Relaxed structures: Li2SiO3

In Li2SiO3, every Li atom was replaced by Na, Cu or Ag. Each began in the structure of Li2SiO3, and the atoms and the lattice relaxed within its symmetry.

Li2SiO3 (Cmc21), relaxed in PBE:
{"group": "Cmc2_1", "cell": {"a": 9.447, "b": 5.433, "c": 4.731}, "sites": [["Li", "8b", 0.1745, 0.3454, 0.4919], ["O", "4a", 0, 0.1146, 0.6473], ["O", "8b", 0.1451, 0.3094, 0.0818], ["Si", "4a", 0, 0.1713, 0.0004]]}

Na2SiO3 (Cmc21), relaxed in PBE:
{"group": "Cmc2_1", "cell": {"a": 10.624, "b": 6.155, "c": 4.878}, "sites": [["Na", "8b", 0.165, 0.3388, 0.473], ["O", "4a", 0, 0.0842, 0.3441], ["O", "8b", 0.1296, 0.288, 0.9533], ["Si", "4a", 0, 0.1577, 0.0079]]}
